Relaxed structures: Sc2CS

One point defect at a time was put into Sc2CS: C vacancy; Sc vacancy (13-fold site). The perfect cell has 28 atoms. Its lattice was held, and the atoms relaxed.

A neutral C vacancy in Sc2CS (R3m), 28-atom cell, spin-polarized, relaxed in PBEsol (VASP):
{"group": "R3", "cell": {"a": 9.795, "c": 19.635}, "sites": [["C", "9b", 0.0469, 0.8106, 0.4], ["C", "9b", 0.1415, 0.4313, 0.7342], ["S", "3a", 0, 0, 0.2345], ["S", "9b", 0.0482, 0.8143, 0.9038], ["S", "9b", 0.1532, 0.4291, 0.2371], ["Sc", "3a", 0, 0, 0.3682], ["Sc", "3a", 0, 0, 0.8381], ["Sc", "9b", 0.0445, 0.8074, 0.0364], ["Sc", "9b", 0.0599, 0.8138, 0.5053], ["Sc", "9b", 0.1253, 0.407, 0.3687], ["Sc", "9b", 0.1378, 0.4244, 0.8394]]}

A neutral Sc vacancy (13-fold site) in Sc2CS (R3m), 28-atom cell, spin-polarized, relaxed in PBEsol (VASP):
{"group": "R3", "cell": {"a": 9.795, "c": 19.635}, "sites": [["C", "3a", 0, 0, 0.8524], ["C", "9b", 0.0478, 0.809, 0.5457], ["C", "9b", 0.1411, 0.4296, 0.8782], ["S", "3a", 0, 0, 0.3805], ["S", "9b", 0.0465, 0.8221, 0.0446], ["S", "9b", 0.1442, 0.4267, 0.3793], ["Sc", "3a", 0, 0, 0.5152], ["Sc", "9b", 0.0449, 0.8087, 0.1764], ["Sc", "9b", 0.0528, 0.8037, 0.6525], ["Sc", "9b", 0.1338, 0.4174, 0.5117], ["Sc", "9b", 0.145, 0.4225, 0.985]]}
